Relaxed structures: LaSc3O6

In LaSc3O6, one La atom in 4 was replaced by Sr, Zr or Lu. All runs used one cell of 40 atoms, in which the atoms and the lattice relaxed.

LaSc3O6 (R3), relaxed in r2SCAN:
{"group": "R3", "cell": {"a": 5.54, "c": 14.333}, "sites": [["La", "3a", 0, 0, 0.7667], ["O", "9b", 0.0293, 0.3443, 0.5752], ["O", "9b", 0.0909, 0.7317, 0.0689], ["Sc", "3a", 0, 0, 0.2955], ["Sc", "3a", 0, 0, 0.5077], ["Sc", "3a", 0, 0, 0.998]]}

Sr substituting for La in LaSc3O6 (R3), 1 in 4, spin-polarized, relaxed in r2SCAN:
{"group": "R3", "cell": {"a": 11.07, "c": 14.375}, "sites": [["La", "9b", 0.0023, 0.5016, 0.7662], ["O", "9b", 0.006, 0.8247, 0.2414], ["O", "9b", 0.0061, 0.3253, 0.2405], ["O", "9b", 0.0115, 0.846, 0.9133], ["O", "9b", 0.0117, 0.713, 0.7361], ["O", "9b", 0.0145, 0.2193, 0.7346], ["O", "9b", 0.0309, 0.1531, 0.4014], ["O", "9b", 0.1739, 0.1588, 0.5731], ["O", "9b", 0.1782, 0.0466, 0.0705], ["Sc", "3a", 0, 0, 0.2939], ["Sc", "3a", 0, 0, 0.5076], ["Sc", "3a", 0, 0, 0.9955], ["Sc", "9b", 0.0014, 0.5014, 0.2957], ["Sc", "9b", 0.0025, 0.501, 0.5078], ["Sc", "9b", 0.166, 0.3344, 0.3307], ["Sr", "3a", 0, 0, 0.7689]]}

Sr substituting for La in LaSc3O6 (R3), 1 in 4, spin-polarized, relaxed in PBEsol:
{"group": "R3", "cell": {"a": 11.012, "c": 14.276}, "sites": [["La", "9b", 0.0027, 0.5017, 0.7668], ["O", "9b", 0.0071, 0.3261, 0.24], ["O", "9b", 0.0071, 0.8253, 0.2408], ["O", "9b", 0.011, 0.846, 0.9132], ["O", "9b", 0.0118, 0.7128, 0.7363], ["O", "9b", 0.0147, 0.219, 0.7349], ["O", "9b", 0.0302, 0.1528, 0.4013], ["O", "9b", 0.1741, 0.6822, 0.2391], ["O", "9b", 0.1782, 0.0467, 0.0708], ["Sc", "3a", 0, 0, 0.2935], ["Sc", "3a", 0, 0, 0.5076], ["Sc", "3a", 0, 0, 0.996], ["Sc", "9b", 0.0014, 0.5014, 0.2956], ["Sc", "9b", 0.0026, 0.501, 0.5081], ["Sc", "9b", 0.1658, 0.3345, 0.331], ["Sr", "3a", 0, 0, 0.7693]]}

Zr substituting for La in LaSc3O6 (R3), 1 in 4, spin-polarized, relaxed in r2SCAN:
{"group": "R3", "cell": {"a": 11.037, "c": 14.256}, "sites": [["La", "9b", 0.1681, 0.8288, 0.0996], ["O", "9b", 0.0027, 0.8219, 0.2427], ["O", "9b", 0.0041, 0.8476, 0.9035], ["O", "9b", 0.0055, 0.3261, 0.244], ["O", "9b", 0.0108, 0.1841, 0.7376], ["O", "9b", 0.0163, 0.711, 0.7329], ["O", "9b", 0.0389, 0.1572, 0.4035], ["O", "9b", 0.1708, 0.6837, 0.2352], ["O", "9b", 0.1854, 0.0441, 0.0672], ["Sc", "3a", 0, 0, 0.2962], ["Sc", "3a", 0, 0, 0.5118], ["Sc", "3a", 0, 0, 0.9988], ["Sc", "9b", 0.0012, 0.5003, 0.5065], ["Sc", "9b", 0.0027, 0.5031, 0.2939], ["Sc", "9b", 0.1691, 0.829, 0.3325], ["Zr", "3a", 0, 0, 0.7957]]}

Zr substituting for La in LaSc3O6 (R3), 1 in 4, spin-polarized, relaxed in PBEsol:
{"group": "R3", "cell": {"a": 10.975, "c": 14.178}, "sites": [["La", "9b", 0.1685, 0.8287, 0.101], ["O", "9b", 0.0032, 0.8495, 0.9027], ["O", "9b", 0.0036, 0.8223, 0.2422], ["O", "9b", 0.006, 0.3265, 0.2434], ["O", "9b", 0.011, 0.1824, 0.7369], ["O", "9b", 0.0167, 0.7108, 0.7329], ["O", "9b", 0.0393, 0.1572, 0.4039], ["O", "9b", 0.1703, 0.684, 0.2349], ["O", "9b", 0.1858, 0.0438, 0.0676], ["Sc", "3a", 0, 0, 0.0005], ["Sc", "3a", 0, 0, 0.2962], ["Sc", "3a", 0, 0, 0.5124], ["Sc", "9b", 0.0017, 0.5027, 0.2935], ["Sc", "9b", 0.0018, 0.5008, 0.5067], ["Sc", "9b", 0.1689, 0.8291, 0.3327], ["Zr", "3a", 0, 0, 0.7956]]}

Lu substituting for La in LaSc3O6 (R3), 1 in 4, relaxed in r2SCAN:
{"group": "R3", "cell": {"a": 11.026, "c": 14.315}, "sites": [["La", "9b", 0.1674, 0.8292, 0.1001], ["Lu", "3a", 0, 0, 0.7884], ["O", "9b", 0.0024, 0.821, 0.2423], ["O", "9b", 0.0054, 0.3261, 0.243], ["O", "9b", 0.0055, 0.8512, 0.906], ["O", "9b", 0.0126, 0.1922, 0.7353], ["O", "9b", 0.0148, 0.7111, 0.7338], ["O", "9b", 0.0374, 0.1563, 0.4024], ["O", "9b", 0.1713, 0.6824, 0.236], ["O", "9b", 0.1835, 0.0446, 0.0688], ["Sc", "3a", 0, 0, 0.0026], ["Sc", "3a", 0, 0, 0.2953], ["Sc", "3a", 0, 0, 0.5093], ["Sc", "9b", 0.0023, 0.5022, 0.2949], ["Sc", "9b", 0.0033, 0.5012, 0.507], ["Sc", "9b", 0.1692, 0.83, 0.332]]}

Lu substituting for La in LaSc3O6 (R3), 1 in 4, relaxed in PBEsol:
{"group": "R3", "cell": {"a": 10.972, "c": 14.219}, "sites": [["La", "9b", 0.1673, 0.8293, 0.101], ["Lu", "3a", 0, 0, 0.7883], ["O", "9b", 0.0035, 0.8217, 0.2417], ["O", "9b", 0.0052, 0.8513, 0.9059], ["O", "9b", 0.0063, 0.3265, 0.2424], ["O", "9b", 0.0129, 0.1926, 0.7353], ["O", "9b", 0.0149, 0.7111, 0.734], ["O", "9b", 0.0371, 0.1561, 0.4026], ["O", "9b", 0.1709, 0.6827, 0.2356], ["O", "9b", 0.1836, 0.0444, 0.0689], ["Sc", "3a", 0, 0, 0.0029], ["Sc", "3a", 0, 0, 0.2952], ["Sc", "3a", 0, 0, 0.5095], ["Sc", "9b", 0.0021, 0.5022, 0.2947], ["Sc", "9b", 0.0033, 0.5011, 0.5072], ["Sc", "9b", 0.1692, 0.8303, 0.3323]]}
